Orthorhombic CaRhCrO4 from first principles

The starting structure is that of SrTlVO4 (P212121), with V replaced by Cr, Sr replaced by Ca, and Tl replaced by Rh.

Method
VASP relaxed the atoms and the lattice in PBE+U, with PBE PAW potentials (O, Ca_pv, Cr_pv, Rh_pv), a 520 eV cutoff, Gaussian smearing of 0.05 eV, U = 3.7 eV on Cr d and 4×4×2 k-points along the computed cell's own vectors. r2SCAN was run once at that geometry, with no U, from the same starting spins. Its potential for Cr has the 3p shell in the core. The spins are collinear and spin–orbit coupling is left out, so no moment has an orbital part. An atom's moment is the part within a sphere round it, so the atoms' moments needn't add up to the cell's. In a test, such moments on V to Ni lay typically 0.2 to 0.4 μB from measured ordered moments. In a test, a search of spin orders like the one below ended with antiparallel spins for three in four known antiferromagnets, and with parallel ones for seven in eight ferromagnets.

Computing times, on virtual CPUs of a shared Intel Xeon server
Method | k-points | Work | Runs | Total CPU time
PBE+U (VASP) | 4×4×2 | 1 cell of 28 atoms, relaxed | 8 | 9.7 h
r2SCAN (VASP) | 4×4×2 | 1 cell of 28 atoms, fixed geometry | 1 | 2.5 h
A total includes any relaxation, mostly from another method's geometry, and further runs for band edges, spin states, other properties or references, whose cells and meshes can differ.

The atoms moved far, or the cell changed much in shape, as it relaxed. So its bonds may not be those of the starting structure. The PBE+U formation energy is against the pure elements, each relaxed by the same method but with no U on Cr. It includes the fitted corrections of Wang et al. (2021) that the Materials Project uses: −0.687 eV for each O and −1.999 eV for each Cr. In a test on known compounds, such values lay typically 0.05 eV per atom from measured enthalpies, and over 0.18 in one case of ten. It doesn't show whether the crystal is stable against other compounds.

Structure
The crystal is orthorhombic (P212121). Its 28-atom cell in extended XYZ format, in Å:
28
Lattice="6.238 0 0 0 5.7975 0 0 0 10.2494" pbc="T T T"
O 1.618 3.004 2.361
O 3.286 0.614 0.093
O 4.732 3.026 7.015
O 0.167 2.285 10.157
O 1.506 0.128 8.359
O 4.737 5.693 7.889
O 1.501 2.794 7.485
O 1.613 5.67 3.234
O 2.997 3.704 9.657
O 6.116 4.992 0.593
O 4.62 0.105 2.764
O 2.952 3.512 5.032
O 4.625 2.771 1.891
O 6.071 5.184 5.217
O 0.122 2.094 4.532
O 3.241 0.805 5.717
Ca 6.222 1.218 6.707
Ca 0.016 4.116 8.667
Ca 3.135 4.58 1.583
Ca 3.103 1.681 3.542
Cr 3.069 2.381 6.612
Cr 3.169 5.28 8.762
Cr 6.188 0.517 3.637
Cr 0.05 3.416 1.487
Rh 2.28 1.881 9.124
Rh 5.399 1.018 1.125
Rh 3.958 4.779 6.25
Rh 0.839 3.917 4

Spin moments in μB, in the same order of atoms:
PBE+U: 0.06 −0.02 −0.04 0.02 −0.04 −0.06 −0.06 0.04 −0.08 0.08 0.06 −0.02 0.04 0.02 0.08 −0.08 0.00 0.00 0.00 0.00 2.25 2.25 −2.25 −2.25 −0.48 0.48 −0.48 0.48
r2SCAN: 0.05 0.01 −0.01 −0.01 −0.01 −0.05 −0.05 0.01 −0.06 0.06 0.05 0.01 0.01 −0.01 0.06 −0.06 0.00 0.00 0.00 0.00 2.03 2.03 −2.03 −2.03 −0.58 0.58 −0.58 0.58

Results
Property | Method and value
Net spin moment of the 28-atom cell | PBE+U gives 0.00 μB, r2SCAN gives 0.00 μB
Formation energy | PBE+U gives −1.960 eV/atom
Volume | PBE+U gives 13.24 Å³ per atom

In PBE+U the state given has antiparallel spins that cancel, and a gap at the computed k-points. Its spins started with sizes of 4 μB on Cr and 1 μB on Rh. The crystal was first relaxed from a start with parallel spins, and two other patterns of signs were then tried at that geometry. The lower lay 4 meV per atom of Cr or Rh below the first state, so it was relaxed in its turn and is the one given. The first had antiparallel spins that don't cancel, with a net moment of 4.95 μB for this cell. So small a difference leaves the true order open. The relaxation kept the symmetry of the atoms and their starting spins. Any distortions of under 0.02 Å were then averaged out.